Crystal record: NiRhCuAl (Pmm2)

NiRhCuAl was derived from Ni2CuAl (Pmm2; itself made from Al by substitution) by replacing 50% of the Ni by Rh in an ordered pattern.

PBEsol: plane-wave DFT (Quantum ESPRESSO), gave the structure
MACE-MPA-0: machine-learned potential, relaxed for itself

Computing times, on virtual CPUs of a shared server
Method | k-points | One run
PBEsol (Quantum ESPRESSO) | 14×11×8 | 1.9 min on 8 CPUs
r2SCAN (GPAW) | 14×11×8 | not given
MACE-MPA-0 | n/a | under 1 s on 1 CPU
One run is the wall time to compute the 4-atom cell from scratch, at fixed geometry with those k-points, plus any analysis of its bands, orbitals and charges, which differs between methods.

The density of states is a broadened average over interpolated bands, and can be 20% or more from the value at the Fermi level itself. The properties listed below are for a state with no moment on Ni. The Fermi velocity is from interpolated bands, which at times puts it 10 to 20% too low.

Property | Method and value
Formation energy (eV/atom) | PBEsol gives −0.261, MACE-MPA-0 gives −0.273
Volume per atom (Å³) | PBEsol gives 12.22, MACE-MPA-0 gives 12.67
Bulk modulus (GPa) | MACE-MPA-0 gives 163
Density of states at E_F (states/eV per atom) | PBEsol gives 0.85
Shear modulus (GPa) | MACE-MPA-0 gives 59
Debye temperature from elasticity (K) | MACE-MPA-0 gives 382
Highest phonon at Γ (cm⁻¹) | MACE-MPA-0 gives 294
Mean Fermi velocity (10⁵ m/s) | PBEsol gives 2.7

It has no band gap in PBEsol, and the states at the Fermi level are mainly Rh d and Ni d.

At 0 K, PBEsol in the program VASP finds no imaginary vibration at the zone centre, though MACE-MPA-0 finds it unstable, with imaginary vibration in a supercell of 64 atoms (down to 32i cm⁻¹).

The crystal is orthorhombic (Pmm2). Its primitive cell in POSCAR format:
NiRhCuAl
1.0
2.6634 0 0
0 3.5766 0
0 0 5.1327
Al Rh Ni Cu
1 1 1 1
Direct
0 0 0.5058
0 0 0.0007
0.5 0.5 0.7416
0.5 0.5 0.2519